Tetragonal MgHgS2 from first principles

MgHgS2 was built from MgHgTe2 (I-42d) by replacing Te by S.

Structure relaxed by r2SCAN in our DFT code. Relaxed separately: the hybrid HSE06 (VASP).

Computing times, on virtual CPUs of a shared AMD EPYC server
Method | k-points | One run
r2SCAN (our DFT code) | 5×5×5 | 45 s on 1 CPU
r2SCAN (VASP) | 5×5×5 | not given
r2SCAN-L (VASP) | 5×5×5 | not given
SCAN (VASP) | 5×5×5 | not given
SCAN0 (VASP) | 3×3×3 | not given
HSE06 (VASP) | 3×3×3 | not given
One run is the wall time to compute the 8-atom cell from scratch, at fixed geometry with those k-points, plus any analysis of its bands, orbitals and charges, which differs between methods. Semilocal runs correct the energies, forces and stresses of HSE06 (VASP) for a coarse k-mesh, and a single run's time leaves them out.

Spin-orbit coupling is left out of the properties listed below, though the crystal holds Hg. The formation energy's elemental references include the S8 molecule. For the thermal conductivity, force constants were fitted to randomly displaced supercells, with k-meshes of their own, for the phonons' Boltzmann equation with three-phonon, four-phonon and isotope scattering. The crystal is perfect, ordered and at its 0 K volume, and conduction and scattering by electrons are left out. With r2SCAN or PBEsol, half of about 90 measured crystals came within a fifth and nine in ten within a factor of 2, not counting the softest and most anharmonic, for which no value is given. Heat that tunnels between modes is added, by Wigner's formula. A random alloy can conduct several times less than an ordered one, and tens of times less if its masses differ widely. A learned potential lacks long-range dipole forces, and is typically 10 to 25% from DFT. The HSE06 k-mesh is coarse, which can put its gap about 0.05 eV off.

The crystal is tetragonal (I-42d). Its primitive cell in POSCAR format:
MgHgS2
1.0
-2.886 2.886 5.8191
2.886 -2.886 5.8191
2.886 2.886 -5.8191
Mg S Hg
2 4 2
Direct
0.75 0.25 0.5
0 0 0
0.6434 0.625 0.5184
0.375 0.8934 0.0184
0.1066 0.125 0.4816
0.875 0.3566 0.9816
0.25 0.75 0.5
0.5 0.5 0

Property | r2SCAN | HSE06
Band gap (eV) | 1.70 | 2.29
Formation energy (eV/atom) | −0.942 | −0.878
Volume per atom (Å³) | 24.23 | 24.24
Mean lattice thermal conductivity at 300 K (W/(m K)) | 1.33 | n/a

In r2SCAN the gap is direct; the valence edge is mainly S p; the conduction edge is mainly Hg s and S s. SCAN0 typically makes a semiconductor's gap 0.7 eV too wide. The hybrid SCAN0 in the program VASP disagrees on the band gap, giving 3.08 eV. LDA in the program Quantum ESPRESSO disagrees on the band gap, giving 1.06 eV.

At 0 K, r2SCAN finds no imaginary vibration at the zone centre.